Relaxed structures: Si3C2Ge

In Si3C2Ge, one Ge atom in 5 was replaced by P or As. All runs used one cell of 30 atoms, in which the atoms and the lattice relaxed.

Si3C2Ge (I-4m2), relaxed in r2SCAN (VASP):
{"group": "I-4m2", "cell": {"a": 3.302, "c": 14.561}, "sites": [["C", "4e", 0, 0, 0.1795], ["Ge", "2b", 0, 0, 0.5], ["Si", "2d", 0, 0.5, 0.75], ["Si", "4f", 0, 0.5, 0.1086]]}

Si3C2Ge (I-4m2), relaxed in PBEsol (VASP):
{"group": "I-4m2", "cell": {"a": 3.24, "c": 14.954}, "sites": [["C", "4e", 0, 0, 0.1801], ["Ge", "2b", 0, 0, 0.5], ["Si", "2d", 0, 0.5, 0.75], ["Si", "4f", 0, 0.5, 0.1125]]}

Si3C2Ge (I-4m2), relaxed in LDA (CP2K):
{"group": "I-4m2", "cell": {"a": 3.228, "c": 14.691}, "sites": [["C", "4e", 0, 0, 0.1796], ["Ge", "2b", 0, 0, 0.5], ["Si", "2d", 0, 0.5, 0.75], ["Si", "4f", 0, 0.5, 0.1109]]}

P substituting for Ge in Si3C2Ge (I-4m2), 1 in 5, relaxed in r2SCAN (VASP) (doubtful):
{"group": "I-4", "cell": {"a": 7.39, "c": 14.41}, "sites": [["C", "4e", 0, 0, 0.3204], ["C", "8g", 0.0986, 0.2988, 0.1784], ["C", "8g", 0.0988, 0.298, 0.8217], ["Ge", "8g", 0.104, 0.2992, 0.4995], ["P", "2a", 0, 0, 0], ["Si", "2d", 0, 0.5, 0.75], ["Si", "4f", 0, 0.5, 0.1074], ["Si", "8g", 0.0967, 0.7987, 0.6083], ["Si", "8g", 0.099, 0.8036, 0.8937], ["Si", "8g", 0.1004, 0.8007, 0.2503]]}

P substituting for Ge in Si3C2Ge (I-4m2), 1 in 5, relaxed in PBEsol (VASP):
{"group": "I-4", "cell": {"a": 7.356, "c": 14.477}, "sites": [["C", "4f", 0, 0.5, 0.57], ["C", "8g", 0.0987, 0.7989, 0.4287], ["C", "8g", 0.0987, 0.7981, 0.0714], ["Ge", "8g", 0.104, 0.7989, 0.7496], ["P", "2c", 0, 0.5, 0.25], ["Si", "2a", 0, 0, 0], ["Si", "4e", 0, 0, 0.3586], ["Si", "8g", 0.0966, 0.2987, 0.8597], ["Si", "8g", 0.0989, 0.3038, 0.1426], ["Si", "8g", 0.1005, 0.3006, 0.5003]]}

P substituting for Ge in Si3C2Ge (I-4m2), 1 in 5, relaxed in LDA (CP2K):
{"group": "I-4", "cell": {"a": 7.299, "c": 14.325}, "sites": [["C", "4f", 0, 0.5, 0.5703], ["C", "8g", 0.0987, 0.7981, 0.0717], ["C", "8g", 0.0988, 0.7988, 0.4284], ["Ge", "8g", 0.1034, 0.7989, 0.7495], ["P", "2c", 0, 0.5, 0.25], ["Si", "2a", 0, 0, 0], ["Si", "4e", 0, 0, 0.358], ["Si", "8g", 0.0968, 0.2988, 0.8591], ["Si", "8g", 0.0993, 0.3031, 0.1433], ["Si", "8g", 0.1004, 0.3007, 0.5002]]}

As substituting for Ge in Si3C2Ge (I-4m2), 1 in 5, relaxed in r2SCAN (VASP) (doubtful):
{"group": "I-4", "cell": {"a": 7.412, "c": 14.469}, "sites": [["As", "2c", 0, 0.5, 0.25], ["C", "4f", 0, 0.5, 0.5705], ["C", "8g", 0.0992, 0.7988, 0.0711], ["C", "8g", 0.0996, 0.7995, 0.429], ["Ge", "8g", 0.1014, 0.7992, 0.7493], ["Si", "2a", 0, 0, 0], ["Si", "4e", 0, 0, 0.3578], ["Si", "8g", 0.0979, 0.2992, 0.8582], ["Si", "8g", 0.0998, 0.3008, 0.5001], ["Si", "8g", 0.1022, 0.2969, 0.1414]]}

As substituting for Ge in Si3C2Ge (I-4m2), 1 in 5, relaxed in PBEsol (VASP):
{"group": "I-4", "cell": {"a": 7.365, "c": 14.579}, "sites": [["As", "2c", 0, 0.5, 0.25], ["C", "4f", 0, 0.5, 0.57], ["C", "8g", 0.0994, 0.799, 0.0708], ["C", "8g", 0.0998, 0.7997, 0.4294], ["Ge", "8g", 0.1008, 0.7991, 0.7493], ["Si", "2a", 0, 0, 0], ["Si", "4e", 0, 0, 0.3595], ["Si", "8g", 0.0979, 0.2993, 0.8599], ["Si", "8g", 0.0998, 0.3008, 0.4999], ["Si", "8g", 0.1023, 0.2964, 0.1399]]}

As substituting for Ge in Si3C2Ge (I-4m2), 1 in 5, relaxed in LDA (CP2K):
{"group": "I-4", "cell": {"a": 7.305, "c": 14.428}, "sites": [["As", "2c", 0, 0.5, 0.25], ["C", "4f", 0, 0.5, 0.5704], ["C", "8g", 0.0994, 0.799, 0.0711], ["C", "8g", 0.0998, 0.7997, 0.4291], ["Ge", "8g", 0.101, 0.7992, 0.7493], ["Si", "2a", 0, 0, 0], ["Si", "4e", 0, 0, 0.3588], ["Si", "8g", 0.098, 0.2992, 0.8592], ["Si", "8g", 0.0998, 0.3008, 0.5], ["Si", "8g", 0.1025, 0.296, 0.1404]]}
